Relaxed structures: GaAlPSb

Biaxial strain was applied to GaAlPSb in the (10-10) plane. Positive strain is tensile. Indices refer to the conventional cell of the ordered crystal (R3m). The atoms and the rest of the lattice relaxed, so that the only stress is the imposed one.

GaAlPSb (R3m), -3% biaxial strain in the (10-10) plane, relaxed in PBEsol:
{"group": "Cm", "cell": {"a": 7.225, "b": 3.965, "c": 6.977, "beta": 111.12}, "sites": [["Al", "2a", 0.491, 0, 0.4736], ["Ga", "2a", 0.0038, 0, 0.0227], ["P", "2a", 0.1297, 0, 0.3799], ["Sb", "2a", 0.1255, 0.5, 0.8738]]}

GaAlPSb (R3m), -1.5% biaxial strain in the (10-10) plane, relaxed in PBEsol:
{"group": "Cm", "cell": {"a": 7.15, "b": 4.026, "c": 7.043, "beta": 110.2}, "sites": [["Al", "2a", 0.0086, 0.5, 0.5247], ["Ga", "2a", 0.4937, 0.5, 0.9767], ["P", "2a", 0.3729, 0.5, 0.6221], ["Sb", "2a", 0.3748, 0, 0.1265]]}

GaAlPSb (R3m), +1.5% biaxial strain in the (10-10) plane, relaxed in PBEsol:
{"group": "Cm", "cell": {"a": 7.014, "b": 4.149, "c": 7.186, "beta": 108.58}, "sites": [["Al", "2a", 0.0072, 0.5, 0.5223], ["Ga", "2a", 0.4903, 0.5, 0.9754], ["P", "2a", 0.3762, 0.5, 0.6254], ["Sb", "2a", 0.3763, 0, 0.1269]]}

GaAlPSb (R3m), +3% biaxial strain in the (10-10) plane, relaxed in PBEsol:
{"group": "Cm", "cell": {"a": 6.948, "b": 4.21, "c": 7.259, "beta": 107.8}, "sites": [["Al", "2a", 0.0065, 0.5, 0.5216], ["Ga", "2a", 0.4888, 0.5, 0.9748], ["P", "2a", 0.3774, 0.5, 0.6266], ["Sb", "2a", 0.3773, 0, 0.127]]}

GaAlPSb (R3m), +3% biaxial strain in the (10-10) plane, other dimensions held, relaxed in PBEsol:
{"group": "Cm", "cell": {"a": 7.079, "b": 4.21, "c": 7.304, "beta": 108.85}, "sites": [["Al", "2a", 0.0065, 0.5, 0.5218], ["Ga", "2a", 0.4903, 0.5, 0.9758], ["P", "2a", 0.3762, 0.5, 0.6264], ["Sb", "2a", 0.377, 0, 0.1259]]}
